Relaxed structures: InGaSb2

Films of InGaSb2 with (11-20) faces were cut to different thicknesses. Each has the bulk's composition, and bare surfaces. Indices refer to the conventional cell of the ordered crystal (R3m). On the cubic axes of the simpler crystal in which Ga and In aren't told apart, (11-20) is of the type {110}. The in-plane lattice was held at the bulk's, and all atoms relaxed.

The (11-20) surface of InGaSb2 (R3m), 4.5 Å film, relaxed in PBE (VASP):
8
Lattice="7.885 0 0 -2.6212 7.4252 0 0 0 15.2731" pbc="T T F"
Sb 1.023 4.729 6.097
Sb 6.467 1.121 6.301
Ga -1.095 3.603 7.29
In 1.507 7.254 7.342
In 2.817 3.541 7.931
Ga -2.406 7.315 7.983
Sb 5.156 4.834 8.972
Sb 2.334 1.016 9.177

The (11-20) surface of InGaSb2 (R3m), 6.8 Å film, relaxed in PBE (VASP):
12
Lattice="7.885 0 0 -2.6212 7.4252 0 0 0 17.5462" pbc="T T F"
Sb 1.24 4.543 6.15
Sb 6.713 0.979 6.331
In 1.521 7.277 6.884
Ga -1.1 3.582 7.018
Ga 7.633 0.184 8.773
Sb 2.344 1.016 8.773
In 2.352 3.898 8.773
Sb 5.132 4.835 8.773
Ga -1.1 3.582 10.528
In 1.521 7.277 10.663
Sb 6.713 0.979 11.215
Sb 1.24 4.543 11.396

The (11-20) surface of InGaSb2 (R3m), 9.1 Å film, relaxed in PBE (VASP):
16
Lattice="7.885 0 0 -2.6212 7.4252 0 0 0 19.8193" pbc="T T F"
Sb 1.214 4.566 6.036
Sb 6.708 0.975 6.372
In 1.562 7.215 7.031
Ga -1.029 3.565 7.099
In 2.488 3.813 8.515
Ga 7.745 0.099 8.719
Sb 5.204 4.777 8.833
Sb 2.417 0.978 8.903
Sb 1.106 4.691 10.916
Sb 6.515 1.065 10.987
Ga 6.434 3.812 11.1
In 3.798 0.1 11.304
Ga -2.339 7.278 12.721
In 2.872 3.502 12.788
Sb 5.398 4.687 13.447
Sb 2.525 0.854 13.784

The (11-20) surface of InGaSb2 (R3m), 11.4 Å film, relaxed in PBE (VASP):
20
Lattice="7.885 0 0 -2.6212 7.4252 0 0 0 22.0923" pbc="T T F"
Sb 1.263 4.508 6.089
Sb 6.75 0.956 6.39
In 1.596 7.19 6.945
Ga -1.015 3.548 7.107
In 2.489 3.812 8.621
Sb 2.42 0.968 8.75
Ga 7.754 0.097 8.761
Sb 5.214 4.776 8.832
In 3.859 0.085 11.046
Sb 6.576 1.028 11.046
Ga 6.484 3.775 11.046
Sb 1.162 4.659 11.046
Ga 7.754 0.097 13.332
Sb 2.42 0.968 13.343
Sb 5.214 4.776 13.26
In 2.489 3.812 13.471
Ga -1.015 3.548 14.986
In 1.596 7.19 15.147
Sb 6.75 0.956 15.702
Sb 1.263 4.508 16.004
